Crystal record: SrPd3Pt2 (Cmmm)

SrPd3Pt2 was derived from CaPt5 (P6/mmm) by replacing Ca by Sr, then replacing 60% of the Pt by Pd in an ordered pattern.

Method
GPAW relaxed the cell in PBEsol, with GPAW's PBE PAW data sets, plane waves to 500 eV, Gaussian smearing of 0.1 eV. A copy was also relaxed with the machine-learned potential MACE-MPA-0 and PBE (VASP).

Computing times, on virtual CPUs of a shared server
Method | k-points | One run
PBEsol (GPAW) | 8×8×9 | 2 min on 8 CPUs
PBE (VASP) | 8×8×9 | not given
r2SCAN+rVV10 (VASP) | 8×8×9 | not given
MACE-MPA-0 | n/a | under 1 s on 1 CPU
One run is the wall time to compute the 6-atom cell from scratch, at fixed geometry with those k-points, plus any analysis of its bands, orbitals and charges, which differs between methods.

The density of states is a broadened average over interpolated bands, and can be 20% or more from the value at the Fermi level itself.

Structure
data_SrPd3Pt2
_symmetry_space_group_name_H-M 'Cmmm'
_symmetry_Int_Tables_number 65
_cell_length_a 5.354
_cell_length_b 9.306
_cell_length_c 4.37
_cell_angle_alpha 90
_cell_angle_beta 90
_cell_angle_gamma 90
loop_
_atom_site_label
_atom_site_fract_x
_atom_site_fract_y
_atom_site_fract_z
Sr1 0 0 0
Pd1 0 0.3315 0
Pt1 0.25 0.25 0.5
Pd2 0 0.5 0.5

Properties
Property | PBEsol | MACE-MPA-0 | PBE
Formation energy (eV/atom) | −0.430 | −0.469 | −0.467
Volume per atom (Å³) | 18.14 | 19.15 | 18.99
Bulk modulus (GPa) | n/a | 116 | n/a
Density of states within 0.4 eV of E_F (states/eV per atom) | 0.76 | n/a | 0.80

It has no band gap in PBEsol, and the states at the Fermi level are mainly Pd d and Pt d.

Stability
At 0 K, MACE-MPA-0 finds no imaginary vibration in a supercell of 48 atoms. Its PBEsol energy of mixing from SrPt5 and SrPd5 in the P6/mmm structure is −33 meV/atom.